Relaxed structures: EuCo2P2

Films of EuCo2P2 were cut with (100) or (101) faces. Each has the bulk's composition, and bare surfaces. The in-plane lattice was held at the bulk's, and all atoms relaxed.

EuCo2P2 (I4/mmm), spin-polarized, relaxed in PBEsol:
{"group": "I4/mmm", "cell": {"a": 3.805, "c": 9.664}, "sites": [["Co", "4d", 0, 0.5, 0.25], ["Eu", "2a", 0, 0, 0], ["P", "4e", 0, 0, 0.3673]]}

EuCo2P2 (I4/mmm), spin-polarized, relaxed in r2SCAN (doubtful: it relaxed to a cell whose proportions differ from the given one's by over 8%):
{"group": "I4/mmm", "cell": {"a": 3.779, "c": 10.805}, "sites": [["Co", "4d", 0, 0.5, 0.25], ["Eu", "2a", 0, 0, 0], ["P", "4e", 0, 0, 0.3529]]}

The (100) surface of EuCo2P2 (I4/mmm), 7.6 Å film, spin-polarized, relaxed in PBEsol:
20
Lattice="9.665 0 0 0 3.8053 0 0 0 18.708" pbc="T T F"
P 1.831 1.903 6.349
Eu 4.832 1.903 6.298
P 7.834 1.903 6.349
Co 2.651 0 6.767
Co 7.014 0 6.767
Eu 0 0 7.883
Co 2.581 1.903 8.466
Co 7.084 1.903 8.466
P 3.684 0 8.613
P 5.981 0 8.613
P 1.148 1.903 10.095
P 8.516 1.903 10.095
Co 2.251 0 10.242
Co 7.414 0 10.242
Eu 4.832 1.903 10.825
Co 2.182 1.903 11.941
Co 7.483 1.903 11.941
Eu 0 0 12.41
P 3.002 0 12.359
P 6.663 0 12.359

The (100) surface of EuCo2P2 (I4/mmm), 7.6 Å film, spin-polarized, relaxed in r2SCAN:
20
Lattice="10.8045 0 0 0 3.7795 0 0 0 18.708" pbc="T T F"
P 2.219 1.89 6.369
P 8.585 1.89 6.369
Eu 5.402 1.89 6.457
Co 3.045 0 6.834
Co 7.76 0 6.834
Eu 0 0 7.707
Co 2.931 1.89 8.505
Co 7.874 1.89 8.505
P 4.03 0 8.702
P 6.774 0 8.702
P 1.372 1.89 10.006
P 9.433 1.89 10.006
Co 2.472 0 10.203
Co 8.333 0 10.203
Eu 5.402 1.89 11.001
Co 2.358 1.89 11.874
Co 8.447 1.89 11.874
Eu 0 0 12.251
P 3.183 0 12.339
P 7.621 0 12.339

The (101) surface of EuCo2P2 (I4/mmm), 10.6 Å film, spin-polarized, relaxed in PBEsol:
15
Lattice="3.8053 0 0 -1.9026 5.1936 0 0 0 22.6825" pbc="T T F"
P 1.903 0.804 6.519
Co 0 1.437 7.169
Eu 1.903 3.781 7.521
Co 1.903 0.873 8.785
P 0 1.934 9.201
P 0 4.273 10.006
Co 0 0.127 10.484
Eu 1.903 2.406 11.341
Co 0 4.685 12.199
P 0 0.539 12.677
P 0 2.878 13.481
Co 1.903 3.939 13.898
Eu 1.903 1.031 15.162
Co 0 3.375 15.513
P 1.903 4.008 16.164

The (101) surface of EuCo2P2 (I4/mmm), 10.6 Å film, spin-polarized, relaxed in r2SCAN:
15
Lattice="3.7795 0 0 -1.8898 5.719 0 0 0 22.6825" pbc="T T F"
P 1.89 0.583 6.524
Co 0 1.265 7.144
Eu 1.89 3.904 7.537
Co 1.89 0.764 8.784
P 0 1.82 9.15
P 0 4.743 10.046
Co 0 0.081 10.492
Eu 1.89 2.649 11.341
Co 0 5.218 12.191
P 0 0.556 12.636
P 0 3.479 13.533
Co 1.89 4.535 13.898
Eu 1.89 1.395 15.146
Co 0 4.034 15.539
P 1.89 4.716 16.159
